Relaxed structures: Nb3Al

The amount of Mg in Nb3Al was varied, by putting it in place of one Al atom in cells of 32 and 16 atoms. In each cell the atoms and the lattice relaxed.

Nb3Al (Pm-3n), relaxed in PBE (CP2K):
{"group": "Pm-3n", "cell": {"a": 5.208}, "sites": [["Al", "2a", 0, 0, 0], ["Nb", "6c", 0, 0.5, 0.25]]}

Mg substituting for Al in Nb3Al (Pm-3n), 12.5% Mg, relaxed in r2SCAN (VASP):
{"group": "Im-3", "cell": {"a": 10.381}, "sites": [["Al", "6b", 0, 0, 0.5], ["Al", "8c", 0.25, 0.25, 0.25], ["Mg", "2a", 0, 0, 0], ["Nb", "24g", 0, 0.1264, 0.2552], ["Nb", "24g", 0, 0.3735, 0.2495]]}

Mg substituting for Al in Nb3Al (Pm-3n), 12.5% Mg, relaxed in PBEsol (VASP):
{"group": "Im-3", "cell": {"a": 10.302}, "sites": [["Al", "6b", 0, 0, 0.5], ["Al", "8c", 0.25, 0.25, 0.25], ["Mg", "2a", 0, 0, 0], ["Nb", "24g", 0, 0.126, 0.255], ["Nb", "24g", 0, 0.374, 0.2496]]}

Mg substituting for Al in Nb3Al (Pm-3n), 12.5% Mg, relaxed in SCAN (VASP):
{"group": "Im-3", "cell": {"a": 10.41}, "sites": [["Al", "6b", 0, 0, 0.5], ["Al", "8c", 0.25, 0.25, 0.25], ["Mg", "2a", 0, 0, 0], ["Nb", "24g", 0, 0.1258, 0.256], ["Nb", "24g", 0, 0.3738, 0.2491]]}

Mg substituting for Al in Nb3Al (Pm-3n), 12.5% Mg, relaxed in PBE (CP2K):
{"group": "Im-3", "cell": {"a": 10.439}, "sites": [["Al", "6b", 0, 0, 0.5], ["Al", "8c", 0.25, 0.25, 0.25], ["Mg", "2a", 0, 0, 0], ["Nb", "24g", 0, 0.1261, 0.2558], ["Nb", "24g", 0, 0.3737, 0.2494]]}

Mg substituting for Al in Nb3Al (Pm-3n), 25% Mg, relaxed in r2SCAN (VASP):
{"group": "Fm-3", "cell": {"a": 10.408}, "sites": [["Al", "4b", 0, 0, 0.5], ["Al", "8c", 0.25, 0.25, 0.25], ["Mg", "4a", 0, 0, 0], ["Nb", "48h", 0, 0.1271, 0.2549]]}

Mg substituting for Al in Nb3Al (Pm-3n), 25% Mg, relaxed in PBEsol (VASP):
{"group": "Fm-3", "cell": {"a": 10.329}, "sites": [["Al", "4b", 0, 0, 0.5], ["Al", "8c", 0.25, 0.25, 0.25], ["Mg", "4a", 0, 0, 0], ["Nb", "48h", 0, 0.1266, 0.2554]]}

Mg substituting for Al in Nb3Al (Pm-3n), 25% Mg, relaxed in SCAN (VASP):
{"group": "Fm-3", "cell": {"a": 10.434}, "sites": [["Al", "4b", 0, 0, 0.5], ["Al", "8c", 0.25, 0.25, 0.25], ["Mg", "4a", 0, 0, 0], ["Nb", "48h", 0, 0.1264, 0.2549]]}

Mg substituting for Al in Nb3Al (Pm-3n), 25% Mg, relaxed in PBE (CP2K):
{"group": "Fm-3", "cell": {"a": 10.47}, "sites": [["Al", "4b", 0, 0, 0.5], ["Al", "8c", 0.25, 0.25, 0.25], ["Mg", "4a", 0, 0, 0], ["Nb", "48h", 0, 0.1266, 0.2563]]}
